Tetragonal HfTiC2 from first principles

HfTiC2 was derived from TiC (Fm-3m) by making a 2 + 2 superlattice of Ti and Hf (001) planes.

Method
We optimised the atoms and lattice with plane-wave PBEsol in our DFT code, keeping the symmetry. For comparison we relaxed it with the machine-learned potential PET-OMAD-S and RPBE (VASP).

Computing times, on virtual CPUs of a shared Intel Xeon (Granite Rapids) server
Method | k-points | One run
PBEsol (our DFT code) | 13×13×5 | 70 s on 1 CPU
RPBE (VASP) | 13×13×5 | not given
PET-OMAD-S | n/a | under 1 s on 1 CPU
One run is the wall time to compute the 8-atom cell from scratch, at fixed geometry with those k-points, plus any analysis of its bands, orbitals and charges, which differs between methods.

The formation energy's elemental references include diamond-cubic C. The resistivity is only the part that phonons cause in a perfect, ordered crystal, by the Boltzmann equation with harmonic phonons and no thermal expansion. In tests, half of 39 compounds measured 1.2 to 2 times PBEsol's, in part from their defects. A third measured more, carbides often several times as much, and a few somewhat less. Spin-orbit coupling is left out, and can matter with Hf: in tests with Ta, W, Re, Ir and Pt, leaving it out put the resistivity 4 to 36% low. The mean over directions is the inverse of the mean conductivity, and is near a polycrystal's value.

Properties
Property | PBEsol | PET-OMAD-S | RPBE
Formation energy (eV/atom) | −0.911 | −0.919 | −0.890
Volume per atom (Å³) | 11.14 | 11.18 | 11.67
Resistivity from phonons at 300 K (mean over directions), in μΩ cm | 20.4 | n/a | n/a
Bulk modulus (GPa) | 251 | 238 | n/a

It has no band gap in PBEsol, and the states at the Fermi level are mainly C p and Ti d.

Stability
At 0 K, PBEsol finds no imaginary vibration in a supercell of 144 atoms.

Structure
The crystal is tetragonal (P4/nmm). Its primitive cell in fractional coordinates:
a, b, c = 3.167, 3.167, 8.891 Å; α, β, γ = 90°, 90°, 90°
C 0.5 0.5 0.0074
C 0.5 0.5 0.4916
C 0 0 0.2584
C 0 0 0.7426
Hf 0 0 0.0064
Hf 0.5 0.5 0.7436
Ti 0 0 0.4933
Ti 0.5 0.5 0.2567